Relaxed structures from a DFT study of Ni on Ga's site in GaN (P63mc)

They can include metastable forms and reference structures, such as a clean host or a free molecule. Learned potentials proposed many of the starting structures, and made any amorphous part.

A periodic cell (Ga69N70Ni, charge +1, atomic moments summing to 1.8 μB), relaxed in r2SCAN:
140
Lattice="9.5516 5.5146 -5.1844 3.1839 11.0292 5.1844 11.1435 -2.7573 5.1844" pbc="T T T"
N 9.562 7.357 -3.263
N 7.965 4.599 -3.234
N 11.149 4.593 -3.232
Ga 6.368 3.678 -2.59
Ga 9.556 3.676 -2.586
Ga 7.956 6.437 -2.602
Ga 11.151 6.432 -2.605
N 7.964 6.437 -0.652
N 11.144 6.435 -0.652
N 9.553 9.191 -0.65
N 1.568 0.926 -0.634
N 6.369 3.677 -0.641
N 9.555 3.677 -0.638
N 12.744 3.675 -0.639
N 15.936 3.678 -0.638
N 14.329 6.434 -0.637
N 12.739 9.193 -0.634
N 11.148 11.95 -0.638
Ga 3.185 1.843 0.011
Ga 6.366 1.839 0
Ga 9.55 1.837 -0.005
Ga 12.737 1.837 -0.005
Ga 4.782 4.597 0.002
Ga 7.962 4.596 -0.004
Ga 11.149 4.597 -0.006
Ga 14.333 4.598 0
Ga 17.52 4.614 0.007
Ga 6.369 7.354 -0.004
Ga 9.556 7.354 -0.005
Ga 12.735 7.353 -0.001
Ga 15.916 7.36 0.001
Ga 7.964 10.114 -0.006
Ga 11.145 10.11 0
Ga 14.333 10.113 0.003
Ga 12.743 12.863 0.001
N 7.96 4.599 1.948
N 11.145 4.599 1.948
N 6.37 7.355 1.948
N 9.553 7.355 1.946
N 7.963 10.112 1.947
N 17.513 10.111 1.95
N 4.78 -0.916 1.955
N 3.191 1.843 1.953
N 6.367 1.842 1.952
N 9.554 1.838 1.951
N 12.735 1.836 1.954
N 15.921 1.84 1.954
N 1.595 4.596 1.953
N 4.774 4.596 1.953
N 14.328 4.595 1.954
N 17.512 4.6 1.951
N 12.735 7.353 1.951
N 15.919 7.352 1.953
N 19.101 7.358 1.952
N 11.143 10.112 1.951
N 14.328 10.111 1.955
N 9.553 12.872 1.952
N 12.736 12.872 1.952
N 15.921 12.869 1.95
Ga 4.781 0.92 2.597
Ga 7.958 0.924 2.588
Ga 11.14 0.911 2.58
Ga 14.328 0.919 2.592
Ga 3.187 3.679 2.604
Ga 6.369 3.68 2.592
Ga 9.553 3.68 2.584
Ga 12.732 3.677 2.587
Ga 15.918 3.678 2.594
Ga 4.78 6.435 2.593
Ga 7.962 6.437 2.588
Ga 11.143 6.437 2.591
Ga 14.325 6.436 2.591
Ga 17.509 6.439 2.597
Ga 20.692 6.44 2.582
Ga 6.371 9.194 2.586
Ga 9.553 9.192 2.592
Ga 12.734 9.192 2.59
Ga 15.92 9.192 2.59
Ga 19.104 9.199 2.591
Ga 7.96 11.948 2.589
Ga 11.145 11.949 2.592
Ga 17.512 11.949 2.588
Ga 14.328 11.95 2.59
Ga 15.927 14.703 2.592
N 9.587 -1.807 4.54
N 7.957 0.923 4.543
N 11.127 0.89 4.546
N 14.328 0.916 4.547
N 6.372 3.679 4.544
N 9.558 3.67 4.54
N 12.727 3.658 4.544
N 15.919 3.675 4.544
N 4.782 6.435 4.544
N 7.966 6.434 4.542
N 11.146 6.431 4.545
N 14.323 6.425 4.545
N 17.513 6.436 4.546
N 3.191 9.19 4.545
N 6.368 9.197 4.541
N 9.553 9.191 4.545
N 12.733 9.188 4.544
N 15.921 9.187 4.543
N 19.111 9.199 4.543
N 7.952 11.948 4.543
N 11.14 11.948 4.544
N 14.329 11.949 4.543
N 17.519 11.949 4.545
N 20.713 11.967 4.547
Ni 11.15 -0.917 5.179
Ga 9.542 1.838 5.191
Ga 12.741 1.822 5.196
Ga 7.964 4.598 5.181
Ga 11.143 4.596 5.187
Ga 14.326 4.588 5.185
Ga 15.917 7.349 5.18
Ga 6.375 7.354 5.181
Ga 9.555 7.354 5.187
Ga 12.736 7.351 5.183
Ga 4.778 10.107 5.191
Ga 7.963 10.109 5.187
Ga 11.143 10.111 5.182
Ga 14.327 10.108 5.167
Ga 17.513 10.109 5.179
Ga 20.703 10.116 5.185
Ga 19.108 12.869 5.186
Ga 22.315 12.875 5.191
N 11.148 4.598 7.14
N 14.328 4.595 7.137
N 9.556 7.355 7.142
N 12.741 7.357 7.141
N 15.919 7.357 7.136
N 11.148 10.113 7.139
N 14.33 10.111 7.12
N 17.51 10.111 7.138
Ga 12.738 3.679 7.781
Ga 11.148 6.438 7.775
Ga 14.332 6.433 7.774
Ga 9.556 9.193 7.775
Ga 12.744 9.199 7.76
Ga 15.913 9.194 7.77

A periodic cell (Ga69N70Ni, atomic moments summing to 2.7 μB), relaxed in r2SCAN:
140
Lattice="9.5516 5.5146 -5.1844 3.1839 11.0292 5.1844 11.1435 -2.7573 5.1844" pbc="T T T"
N 7.958 4.594 -3.231
N 11.145 4.593 -3.233
N 9.552 7.354 -3.242
Ga 6.366 3.677 -2.59
Ga 9.552 3.678 -2.592
Ga 7.961 6.435 -2.603
Ga 11.143 6.435 -2.606
N 1.588 0.923 -0.641
N 6.365 3.675 -0.638
N 9.551 3.674 -0.639
N 12.738 3.674 -0.641
N 15.926 3.678 -0.634
N 7.959 6.433 -0.645
N 11.143 6.433 -0.648
N 14.329 6.432 -0.636
N 9.552 9.19 -0.647
N 12.737 9.191 -0.636
N 11.144 11.949 -0.636
Ga 3.176 1.844 0.003
Ga 6.364 1.838 0.001
Ga 9.549 1.835 -0.004
Ga 12.735 1.836 -0.006
Ga 4.775 4.596 0.002
Ga 7.958 4.594 -0.006
Ga 11.144 4.595 -0.009
Ga 14.328 4.594 0.001
Ga 17.523 4.599 0.003
Ga 6.366 7.353 -0.006
Ga 9.552 7.353 -0.009
Ga 12.734 7.351 -0.003
Ga 15.921 7.353 0
Ga 7.96 10.111 -0.008
Ga 11.142 10.109 -0.003
Ga 14.33 10.111 0
Ga 12.737 12.867 0.001
N 12.734 1.837 1.949
N 7.96 4.596 1.948
N 11.144 4.597 1.947
N 6.368 7.354 1.949
N 9.552 7.354 1.946
N 7.96 10.111 1.947
N 4.78 -0.918 1.955
N 3.188 1.84 1.954
N 6.368 1.838 1.954
N 9.552 1.837 1.95
N 15.918 1.838 1.954
N 1.595 4.599 1.954
N 4.775 4.596 1.955
N 14.326 4.594 1.954
N 17.509 4.597 1.954
N 12.734 7.352 1.95
N 15.919 7.353 1.953
N 19.102 7.356 1.951
N 11.142 10.111 1.951
N 14.327 10.111 1.953
N 17.512 10.112 1.95
N 9.549 12.868 1.954
N 12.734 12.868 1.953
N 15.921 12.868 1.95
Ga 4.776 0.919 2.596
Ga 7.961 0.92 2.593
Ga 11.144 0.913 2.591
Ga 14.325 0.919 2.592
Ga 3.183 3.677 2.597
Ga 6.369 3.677 2.592
Ga 9.553 3.676 2.587
Ga 12.733 3.674 2.591
Ga 15.919 3.677 2.594
Ga 4.776 6.435 2.592
Ga 7.96 6.435 2.587
Ga 11.142 6.434 2.59
Ga 14.326 6.434 2.592
Ga 17.511 6.434 2.593
Ga 20.696 6.434 2.579
Ga 6.367 9.194 2.587
Ga 9.55 9.192 2.591
Ga 12.734 9.191 2.59
Ga 15.92 9.191 2.59
Ga 19.105 9.193 2.59
Ga 7.955 11.949 2.591
Ga 11.142 11.949 2.592
Ga 14.327 11.95 2.59
Ga 17.513 11.95 2.59
Ga 15.922 14.707 2.59
N 9.561 -1.834 4.547
N 7.961 0.919 4.546
N 11.146 0.915 4.542
N 14.329 0.92 4.545
N 6.37 3.676 4.545
N 9.555 3.672 4.541
N 12.734 3.671 4.545
N 15.917 3.675 4.546
N 4.778 6.434 4.545
N 7.963 6.434 4.542
N 11.143 6.432 4.545
N 14.324 6.431 4.545
N 17.509 6.435 4.545
N 3.186 9.19 4.546
N 6.366 9.195 4.542
N 9.55 9.191 4.545
N 12.731 9.188 4.542
N 15.918 9.19 4.542
N 19.104 9.194 4.543
N 7.954 11.949 4.545
N 11.139 11.946 4.546
N 14.326 11.946 4.542
N 17.514 11.949 4.543
N 20.701 11.952 4.55
Ni 11.145 -0.917 5.179
Ga 9.554 1.831 5.185
Ga 12.736 1.829 5.188
Ga 7.963 4.596 5.181
Ga 11.144 4.594 5.185
Ga 14.325 4.593 5.186
Ga 6.37 7.356 5.181
Ga 9.553 7.354 5.186
Ga 12.734 7.353 5.185
Ga 15.916 7.353 5.181
Ga 4.771 10.116 5.185
Ga 7.958 10.112 5.186
Ga 11.142 10.109 5.185
Ga 14.324 10.108 5.177
Ga 17.51 10.11 5.179
Ga 20.695 10.111 5.185
Ga 19.105 12.868 5.185
Ga 22.297 12.874 5.188
N 11.146 4.599 7.139
N 14.327 4.597 7.139
N 9.554 7.355 7.14
N 12.736 7.356 7.139
N 15.917 7.355 7.135
N 11.146 10.111 7.139
N 14.325 10.11 7.127
N 17.508 10.111 7.134
Ga 12.736 3.678 7.78
Ga 11.146 6.437 7.782
Ga 14.328 6.436 7.777
Ga 9.555 9.193 7.782
Ga 12.741 9.195 7.78
Ga 15.912 9.196 7.776

A periodic cell (Ga35N36Ni, charge +3), relaxed in HSE06:
72
Lattice="9.5516 0 0 4.7758 8.2719 0 0 0 10.3689" pbc="T T T"
Ga 3.22 1.896 0.027
Ga 6.335 1.892 0.022
Ga 4.784 4.602 0.006
Ga 7.913 4.606 0.012
Ga 11.204 4.598 0.018
Ga 6.352 7.305 0.022
Ga 12.759 7.301 0.023
Ga 9.549 7.352 0.013
N 9.558 1.821 1.777
N 3.19 1.842 1.946
N 6.36 1.843 1.943
N 7.954 4.592 1.937
N 11.152 4.591 1.939
N 6.369 7.341 1.944
N 12.736 7.339 1.945
N 4.776 4.595 1.95
N 9.551 7.349 1.952
Ga 1.649 0.881 2.57
Ga 4.777 0.905 2.603
Ga 7.9 0.88 2.571
Ga 3.193 3.679 2.609
Ga 6.361 3.68 2.606
Ga 9.551 3.734 2.567
Ga 4.777 6.423 2.609
Ga 7.969 6.431 2.6
Ga 11.131 6.432 2.602
N 1.59 0.922 4.503
N 4.777 0.922 4.545
N 7.965 0.922 4.503
N 3.188 3.679 4.549
N 6.372 3.679 4.548
N 9.554 3.671 4.503
N 4.781 6.437 4.55
N 7.961 6.435 4.545
N 11.148 6.435 4.545
Ga 9.553 1.837 5.124
Ga 3.188 1.844 5.167
Ga 6.367 1.844 5.167
Ga 4.779 4.598 5.183
Ga 7.958 4.598 5.168
Ga 11.151 4.595 5.167
Ga 6.369 7.35 5.172
Ga 12.74 7.348 5.169
Ga 9.553 7.354 5.18
N 3.172 1.834 7.141
N 6.37 1.833 7.142
N 9.545 1.834 7.084
N 4.774 4.594 7.135
N 7.965 4.589 7.144
N 11.133 4.588 7.14
N 6.364 7.362 7.148
N 9.549 7.35 7.133
N 12.733 7.358 7.141
Ga 1.571 0.932 7.697
Ga 4.772 0.909 7.749
Ga 7.969 0.925 7.696
Ga 9.55 3.654 7.695
Ga 3.186 3.679 7.755
Ga 6.362 3.677 7.756
Ga 4.773 6.428 7.757
Ga 7.965 6.436 7.757
Ga 11.133 6.435 7.751
N 4.774 0.918 9.721
N 9.565 3.549 9.744
N 3.195 3.684 9.715
N 6.369 3.682 9.715
N 4.778 6.439 9.719
N 7.962 6.438 9.722
N 11.142 6.435 9.721
N 1.483 1.008 9.775
N 8.052 0.981 9.762
Ni 9.541 1.836 10.347

A periodic cell (Ga35N36Ni, charge +1, net moment 2 μB), relaxed in HSE06:
72
Lattice="9.5516 0 0 4.7758 8.2719 0 0 0 10.3689" pbc="T T T"
Ga 3.189 1.858 0.015
Ga 6.379 1.869 0.015
Ga 4.784 4.599 0.005
Ga 7.959 4.606 0.009
Ga 11.162 4.592 0.013
Ga 6.375 7.343 0.009
Ga 12.765 7.341 0.013
Ga 9.56 7.355 0.009
N 9.558 1.841 1.919
N 3.188 1.838 1.952
N 6.372 1.84 1.952
N 4.777 4.593 1.952
N 7.959 4.598 1.952
N 11.149 4.596 1.951
N 6.372 7.346 1.952
N 9.557 7.353 1.955
N 12.741 7.35 1.951
Ga 1.598 0.909 2.584
Ga 4.779 0.915 2.6
Ga 7.954 0.911 2.591
Ga 3.186 3.676 2.601
Ga 6.369 3.679 2.601
Ga 9.55 3.683 2.584
Ga 4.781 6.429 2.6
Ga 7.964 6.434 2.599
Ga 11.144 6.433 2.599
N 1.598 0.921 4.535
N 4.785 0.923 4.549
N 7.968 0.922 4.538
N 3.19 3.678 4.549
N 6.375 3.68 4.548
N 9.559 3.679 4.536
N 4.785 6.435 4.548
N 7.969 6.437 4.548
N 11.153 6.437 4.548
Ga 3.19 1.84 5.18
Ga 6.376 1.844 5.181
Ga 9.561 1.842 5.169
Ga 4.782 4.597 5.184
Ga 7.967 4.599 5.181
Ga 11.15 4.597 5.18
Ga 6.376 7.355 5.18
Ga 9.56 7.356 5.184
Ga 12.745 7.353 5.18
N 3.183 1.833 7.141
N 6.372 1.835 7.142
N 9.556 1.837 7.125
N 4.775 4.591 7.138
N 7.962 4.593 7.139
N 11.142 4.592 7.141
N 6.37 7.35 7.138
N 9.555 7.351 7.139
N 12.738 7.351 7.14
Ga 7.969 0.919 7.749
Ga 1.588 0.914 7.76
Ga 4.778 0.915 7.767
Ga 3.185 3.674 7.769
Ga 6.368 3.678 7.769
Ga 9.55 3.67 7.764
Ga 4.78 6.428 7.768
Ga 7.964 6.432 7.771
Ga 11.144 6.432 7.768
N 1.565 0.923 9.732
N 4.787 0.923 9.73
N 8.002 0.938 9.728
N 3.189 3.678 9.726
N 6.375 3.684 9.726
N 9.546 3.652 9.733
N 4.787 6.433 9.726
N 7.972 6.44 9.728
N 11.154 6.439 9.729
Ni 9.564 1.845 10.368

A periodic cell (Ga35N36Ni, net moment 3 μB), relaxed in HSE06:
72
Lattice="9.5516 0 0 4.7758 8.2719 0 0 0 10.3689" pbc="T T T"
Ga 3.187 1.848 0.005
Ga 6.376 1.849 0.005
Ga 4.783 4.599 0.003
Ga 7.966 4.594 0.002
Ga 11.154 4.591 0.004
Ga 6.371 7.356 0.003
Ga 9.558 7.355 0.002
Ga 12.749 7.353 0.005
N 9.554 1.836 1.935
N 3.19 1.838 1.954
N 6.369 1.839 1.954
N 4.78 4.594 1.955
N 7.962 4.596 1.953
N 11.15 4.595 1.953
N 6.372 7.349 1.953
N 12.739 7.349 1.954
N 9.556 7.351 1.954
Ga 1.594 0.919 2.578
Ga 4.779 0.917 2.592
Ga 7.963 0.918 2.58
Ga 3.188 3.675 2.594
Ga 6.372 3.676 2.594
Ga 9.555 3.673 2.578
Ga 4.78 6.433 2.594
Ga 7.964 6.433 2.592
Ga 11.147 6.432 2.592
N 1.598 0.922 4.537
N 4.783 0.921 4.546
N 7.967 0.922 4.538
N 3.192 3.679 4.547
N 6.375 3.679 4.547
N 9.559 3.678 4.537
N 4.783 6.436 4.547
N 7.967 6.436 4.546
N 11.151 6.436 4.546
Ga 3.189 1.84 5.182
Ga 6.376 1.84 5.183
Ga 9.559 1.841 5.177
Ga 4.783 4.598 5.186
Ga 7.968 4.597 5.183
Ga 11.149 4.596 5.182
Ga 6.375 7.357 5.183
Ga 9.559 7.355 5.185
Ga 12.742 7.357 5.183
N 3.186 1.837 7.137
N 6.372 1.837 7.138
N 9.555 1.836 7.127
N 4.78 4.594 7.138
N 7.965 4.593 7.138
N 11.147 4.593 7.137
N 6.371 7.353 7.138
N 9.556 7.351 7.137
N 12.739 7.352 7.137
Ga 1.59 0.922 7.778
Ga 4.779 0.917 7.774
Ga 7.968 0.92 7.775
Ga 3.188 3.675 7.775
Ga 6.372 3.675 7.776
Ga 9.556 3.667 7.778
Ga 4.78 6.433 7.776
Ga 7.964 6.433 7.776
Ga 11.147 6.432 7.774
N 1.596 0.927 9.733
N 4.782 0.922 9.729
N 7.965 0.921 9.731
N 3.194 3.681 9.728
N 6.374 3.681 9.729
N 9.562 3.673 9.731
N 4.784 6.435 9.729
N 7.968 6.437 9.729
N 11.15 6.436 9.729
Ni 9.552 1.837 10.358

A periodic cell (Ga35N36Ni, charge -1, net moment 2 μB), relaxed in HSE06:
72
Lattice="9.5516 0 0 4.7758 8.2719 0 0 0 10.3689" pbc="T T T"
Ga 7.969 4.595 -0.001
N 3.188 1.834 1.955
N 6.368 1.837 1.956
N 9.557 1.839 1.988
N 4.775 4.592 1.953
N 7.956 4.598 1.96
N 11.145 4.597 1.955
N 6.371 7.345 1.959
N 9.554 7.351 1.952
N 12.737 7.35 1.955
Ga 1.576 0.925 2.579
Ga 4.78 0.919 2.587
Ga 7.983 0.93 2.573
Ga 3.18 3.672 2.585
Ga 6.37 3.673 2.588
Ga 9.55 3.656 2.578
Ga 4.776 6.434 2.587
Ga 7.961 6.432 2.59
Ga 11.148 6.433 2.587
N 1.605 0.918 4.548
N 4.785 0.92 4.545
N 7.965 0.921 4.545
N 3.19 3.679 4.543
N 6.372 3.679 4.545
N 9.558 3.685 4.548
N 4.781 6.434 4.544
N 7.969 6.438 4.546
N 11.15 6.438 4.545
Ga 3.191 1.839 5.183
Ga 6.379 1.839 5.184
Ga 9.56 1.842 5.182
Ga 4.781 4.597 5.184
Ga 7.967 4.598 5.183
Ga 11.148 4.599 5.183
Ga 6.375 7.356 5.182
Ga 9.559 7.356 5.188
Ga 12.742 7.361 5.183
N 3.191 1.837 7.132
N 6.368 1.838 7.133
N 9.559 1.838 7.135
N 4.774 4.592 7.137
N 7.953 4.596 7.13
N 11.148 4.597 7.133
N 6.368 7.341 7.128
N 12.739 7.348 7.132
N 9.553 7.351 7.142
Ga 1.599 0.908 7.79
Ga 4.781 0.921 7.787
Ga 7.967 0.92 7.795
Ga 3.18 3.671 7.78
Ga 6.369 3.674 7.781
Ga 9.549 3.681 7.793
Ga 4.777 6.432 7.78
Ga 7.958 6.43 7.788
Ga 11.149 6.433 7.786
N 1.668 0.858 9.706
N 4.794 0.925 9.735
N 7.942 0.908 9.717
N 3.182 3.673 9.732
N 6.367 3.681 9.732
N 9.539 3.764 9.71
N 4.781 6.428 9.731
N 7.965 6.433 9.735
N 11.159 6.442 9.734
Ni 9.603 1.861 10.335
Ga 3.183 1.822 10.362
Ga 6.403 1.834 10.363
Ga 4.773 4.593 10.365
Ga 11.13 4.599 10.363
Ga 6.375 7.356 10.367
Ga 9.558 7.354 10.359
Ga 12.75 7.383 10.363

A periodic cell (Ga35N36Ni, charge -3), relaxed in HSE06:
72
Lattice="9.5516 0 0 4.7758 8.2719 0 0 0 10.3689" pbc="T T T"
Ga 3.082 1.841 0.016
Ga 6.305 7.43 0.017
Ni 10.05 1.547 0.384
N 3.244 1.839 1.994
N 6.351 1.83 1.957
N 4.772 4.588 1.954
N 7.948 4.597 1.957
N 11.147 4.593 1.967
N 6.384 7.286 1.997
N 9.554 7.34 1.959
N 12.727 7.335 1.966
N 9.456 1.88 2.183
Ga 1.544 0.937 2.431
Ga 4.787 0.906 2.596
Ga 7.937 0.912 2.586
Ga 3.181 3.664 2.583
Ga 6.371 3.664 2.577
Ga 9.538 3.682 2.585
Ga 4.773 6.428 2.584
Ga 7.967 6.414 2.594
Ga 11.144 6.42 2.584
N 1.606 0.909 4.514
N 3.185 3.683 4.543
N 6.367 3.671 4.545
N 4.766 6.422 4.543
N 4.787 0.9 4.557
N 7.926 0.896 4.567
N 9.55 3.708 4.566
N 7.973 6.423 4.555
N 11.139 6.43 4.553
Ga 3.18 1.828 5.148
Ga 9.55 1.833 5.113
Ga 6.369 7.355 5.146
Ga 6.364 1.83 5.207
Ga 4.775 4.59 5.187
Ga 7.96 4.592 5.207
Ga 11.14 4.593 5.199
Ga 9.552 7.344 5.211
Ga 12.73 7.347 5.199
N 3.196 1.845 7.088
N 6.348 1.834 7.143
N 9.527 1.837 7.07
N 4.771 4.585 7.137
N 7.941 4.591 7.144
N 11.143 4.592 7.138
N 6.357 7.318 7.085
N 12.725 7.333 7.136
N 9.542 7.344 7.163
Ga 1.572 0.916 7.696
Ga 4.755 0.922 7.819
Ga 7.968 0.92 7.823
Ga 9.544 3.645 7.826
Ga 3.173 3.662 7.781
Ga 6.364 3.664 7.794
Ga 4.771 6.432 7.78
Ga 7.934 6.429 7.818
Ga 11.141 6.42 7.827
N 1.744 0.823 9.528
N 7.886 0.88 9.693
N 3.19 3.688 9.725
N 6.362 3.672 9.739
N 9.543 3.757 9.695
N 4.76 6.413 9.723
N 4.753 0.938 9.761
N 7.923 6.435 9.758
N 11.149 6.423 9.765
Ga 6.402 1.811 10.354
Ga 11.099 4.545 10.361
Ga 4.775 4.59 10.361
Ga 7.993 4.57 10.353
Ga 9.535 7.352 10.35
Ga 12.75 7.408 10.359

A periodic cell (Ga35N36Ni, charge -2, net moment 1 μB), relaxed in HSE06:
72
Lattice="9.5516 0 0 4.7758 8.2719 0 0 0 10.3689" pbc="T T T"
Ni 9.516 1.822 0.107
N 4.778 4.593 1.949
N 9.554 7.35 1.946
N 3.186 1.835 1.951
N 6.367 1.837 1.955
N 7.961 4.596 1.957
N 11.145 4.595 1.95
N 6.371 7.349 1.956
N 12.737 7.35 1.954
N 9.553 1.836 2.149
Ga 1.578 0.922 2.589
Ga 4.778 0.92 2.573
Ga 7.976 0.926 2.586
Ga 3.18 3.671 2.574
Ga 6.376 3.672 2.578
Ga 9.55 3.659 2.589
Ga 4.779 6.439 2.577
Ga 7.959 6.431 2.574
Ga 11.149 6.43 2.573
N 4.783 0.918 4.535
N 3.194 3.68 4.534
N 6.375 3.679 4.538
N 4.784 6.436 4.537
N 7.97 6.438 4.536
N 11.149 6.437 4.535
N 1.619 0.913 4.566
N 7.951 0.912 4.564
N 9.561 3.7 4.566
Ga 3.195 1.84 5.186
Ga 6.372 1.838 5.185
Ga 9.56 1.842 5.164
Ga 4.784 4.599 5.179
Ga 7.969 4.602 5.188
Ga 11.152 4.602 5.185
Ga 6.379 7.355 5.187
Ga 9.559 7.355 5.184
Ga 12.739 7.355 5.185
N 3.197 1.846 7.125
N 6.363 1.843 7.126
N 9.555 1.836 7.112
N 4.781 4.595 7.13
N 7.953 4.596 7.127
N 11.16 4.597 7.125
N 6.369 7.341 7.126
N 12.74 7.341 7.125
N 9.554 7.35 7.138
Ga 1.59 0.923 7.801
Ga 4.779 0.923 7.792
Ga 7.971 0.922 7.797
Ga 3.188 3.675 7.779
Ga 6.374 3.674 7.78
Ga 9.557 3.667 7.801
Ga 4.78 6.436 7.779
Ga 7.957 6.429 7.798
Ga 11.152 6.429 7.792
N 1.69 0.875 9.678
N 4.788 0.929 9.735
N 7.883 0.873 9.679
N 3.198 3.682 9.728
N 6.372 3.681 9.727
N 9.565 3.78 9.678
N 4.784 6.432 9.726
N 7.959 6.431 9.739
N 11.16 6.437 9.735
Ga 3.168 1.824 10.347
Ga 11.126 4.586 10.347
Ga 9.556 7.353 10.346
Ga 6.413 1.829 10.354
Ga 4.786 4.6 10.357
Ga 8.002 4.567 10.355
Ga 6.365 7.4 10.355
Ga 12.753 7.394 10.353

A periodic cell (Ga35N36Ni, charge +2, net moment 1 μB), relaxed in HSE06:
72
Lattice="9.5516 0 0 4.7758 8.2719 0 0 0 10.3689" pbc="T T T"
Ga 3.196 1.856 0.011
Ga 6.379 1.871 0.013
Ga 4.783 4.595 0.003
Ga 7.959 4.6 0.004
Ga 11.166 4.59 0.009
Ga 6.375 7.339 0.005
Ga 12.766 7.334 0.012
Ga 9.56 7.353 0.005
N 9.558 1.844 1.914
N 7.961 4.598 1.95
N 3.189 1.836 1.951
N 6.372 1.84 1.952
N 4.779 4.593 1.953
N 11.15 4.595 1.95
N 6.374 7.348 1.95
N 9.558 7.351 1.952
N 12.743 7.35 1.953
Ga 1.607 0.905 2.58
Ga 4.782 0.911 2.595
Ga 7.955 0.91 2.583
Ga 3.189 3.675 2.597
Ga 6.372 3.679 2.597
Ga 9.552 3.684 2.58
Ga 4.784 6.428 2.597
Ga 7.969 6.432 2.595
Ga 11.145 6.432 2.594
N 1.598 0.92 4.532
N 4.784 0.922 4.545
N 7.969 0.921 4.535
N 3.191 3.677 4.547
N 6.376 3.678 4.547
N 9.558 3.678 4.534
N 4.784 6.434 4.547
N 7.969 6.436 4.546
N 11.153 6.435 4.546
Ga 3.192 1.839 5.175
Ga 6.375 1.841 5.175
Ga 9.561 1.839 5.159
Ga 4.783 4.594 5.182
Ga 7.966 4.596 5.175
Ga 11.151 4.593 5.174
Ga 6.375 7.347 5.176
Ga 12.745 7.348 5.176
Ga 9.56 7.353 5.179
N 3.182 1.832 7.139
N 6.374 1.835 7.14
N 9.556 1.834 7.119
N 4.777 4.59 7.138
N 7.965 4.591 7.138
N 11.141 4.59 7.141
N 9.556 7.35 7.136
N 6.371 7.35 7.136
N 12.74 7.351 7.139
Ga 7.973 0.917 7.741
Ga 1.591 0.912 7.754
Ga 4.782 0.912 7.761
Ga 3.186 3.672 7.766
Ga 6.372 3.676 7.767
Ga 9.551 3.664 7.752
Ga 4.782 6.428 7.766
Ga 7.967 6.431 7.767
Ga 11.144 6.431 7.764
N 1.566 0.924 9.731
N 4.791 0.922 9.726
N 8.001 0.936 9.729
N 9.55 3.649 9.734
N 3.189 3.675 9.726
N 6.374 3.683 9.726
N 4.788 6.431 9.727
N 7.971 6.436 9.727
N 11.155 6.44 9.728
Ni 9.569 1.842 10.363

A periodic cell (Ga35N36Ni, charge +3, net moment 2 μB), relaxed in HSE06:
72
Lattice="9.5516 0 0 4.7758 8.2719 0 0 0 10.3689" pbc="T T T"
Ga 3.196 1.861 0.014
Ga 6.372 1.873 0.017
Ga 4.784 4.596 0.003
Ga 7.952 4.603 0.009
Ga 11.169 4.591 0.015
Ga 6.37 7.336 0.006
Ga 12.764 7.332 0.014
Ga 9.558 7.353 0.007
N 9.55 1.85 1.913
N 3.185 1.838 1.953
N 6.367 1.84 1.954
N 4.776 4.595 1.954
N 7.957 4.6 1.954
N 11.147 4.597 1.954
N 6.368 7.352 1.952
N 9.553 7.351 1.956
N 12.739 7.352 1.954
Ga 1.607 0.908 2.575
Ga 4.777 0.912 2.592
Ga 7.947 0.912 2.579
Ga 3.187 3.676 2.595
Ga 6.366 3.679 2.594
Ga 9.549 3.69 2.578
Ga 4.778 6.428 2.594
Ga 7.962 6.433 2.592
Ga 11.142 6.433 2.593
N 1.595 0.924 4.53
N 4.782 0.924 4.545
N 7.969 0.925 4.534
N 3.19 3.679 4.547
N 6.375 3.679 4.547
N 9.558 3.679 4.534
N 4.782 6.435 4.545
N 7.964 6.436 4.546
N 11.151 6.435 4.548
Ga 3.199 1.846 5.186
Ga 6.382 1.846 5.185
Ga 9.566 1.845 5.167
Ga 4.791 4.603 5.193
Ga 7.975 4.603 5.188
Ga 11.158 4.602 5.186
Ga 6.381 7.359 5.188
Ga 9.567 7.364 5.192
Ga 12.75 7.36 5.185
N 3.183 1.833 7.141
N 6.375 1.835 7.141
N 9.556 1.835 7.121
N 4.778 4.593 7.137
N 7.967 4.591 7.141
N 11.141 4.59 7.144
N 6.371 7.351 7.135
N 9.555 7.351 7.137
N 12.738 7.353 7.137
Ga 7.97 0.916 7.745
Ga 1.589 0.913 7.758
Ga 4.779 0.913 7.769
Ga 3.185 3.671 7.775
Ga 6.367 3.673 7.775
Ga 9.551 3.659 7.756
Ga 4.777 6.426 7.774
Ga 7.964 6.429 7.777
Ga 11.141 6.428 7.773
N 1.558 0.925 9.732
N 4.787 0.921 9.729
N 8.003 0.941 9.735
N 9.547 3.643 9.745
N 3.188 3.676 9.729
N 6.374 3.682 9.728
N 4.784 6.431 9.728
N 7.969 6.437 9.73
N 11.152 6.438 9.73
Ni 9.57 1.841 10.365
